Relaxed structures: GeSi5N8

Biaxial strain was applied to GeSi5N8 in the (100) plane. Positive strain is tensile. The atoms and the rest of the lattice relaxed, so that the only stress is the imposed one.

GeSi5N8 (I-4), +0.75% biaxial strain in the (100) plane, relaxed in PBE (VASP):
{"group": "C2", "cell": {"a": 9.242, "b": 6.634, "c": 6.486, "beta": 134.56}, "sites": [["Ge", "2a", 0, 0.9988, 0], ["N", "4c", 0.0335, 0.5947, 0.3136], ["N", "4c", 0.0347, 0.1636, 0.2623], ["N", "4c", 0.2186, 0.9048, 0.7517], ["N", "4c", 0.227, 0.8371, 0.1926], ["Si", "2b", 0, 0.7507, 0.5], ["Si", "4c", 0.1201, 0.3768, 0.87], ["Si", "4c", 0.2495, 0.1233, 0.6286]]}

GeSi5N8 (I-4), +1.5% biaxial strain in the (100) plane, relaxed in PBE (VASP):
{"group": "C2", "cell": {"a": 9.241, "b": 6.683, "c": 6.437, "beta": 134.12}, "sites": [["Ge", "2a", 0, 0.9977, 0], ["N", "4c", 0.0336, 0.594, 0.3134], ["N", "4c", 0.0348, 0.1645, 0.2625], ["N", "4c", 0.2176, 0.9051, 0.7504], ["N", "4c", 0.2263, 0.8369, 0.1923], ["Si", "2b", 0, 0.7513, 0.5], ["Si", "4c", 0.1195, 0.3767, 0.8696], ["Si", "4c", 0.2493, 0.1233, 0.6284]]}

GeSi5N8 (I-4), +2.25% biaxial strain in the (100) plane, relaxed in PBE (VASP):
{"group": "C2", "cell": {"a": 9.242, "b": 6.733, "c": 6.389, "beta": 133.69}, "sites": [["Ge", "2a", 0, 0.9967, 0], ["N", "4c", 0.0337, 0.5932, 0.3131], ["N", "4c", 0.0349, 0.1652, 0.2627], ["N", "4c", 0.2167, 0.9054, 0.7492], ["N", "4c", 0.2258, 0.8368, 0.192], ["Si", "2b", 0, 0.7518, 0.5], ["Si", "4c", 0.1189, 0.3766, 0.8691], ["Si", "4c", 0.2491, 0.1234, 0.6282]]}

GeSi5N8 (I-4), +2.25% biaxial strain in the (100) plane, other dimensions held, relaxed in PBE (VASP):
{"group": "C2", "cell": {"a": 9.348, "b": 6.733, "c": 6.536, "beta": 134.36}, "sites": [["Ge", "2a", 0, 0.0016, 0], ["N", "4c", 0.0347, 0.4068, 0.7536], ["N", "4c", 0.036, 0.8347, 0.8094], ["N", "4c", 0.2171, 0.0938, 0.683], ["N", "4c", 0.2256, 0.1644, 0.2611], ["Si", "2b", 0, 0.2491, 0.5], ["Si", "4c", 0.12, 0.6234, 0.3702], ["Si", "4c", 0.2493, 0.8766, 0.8703]]}
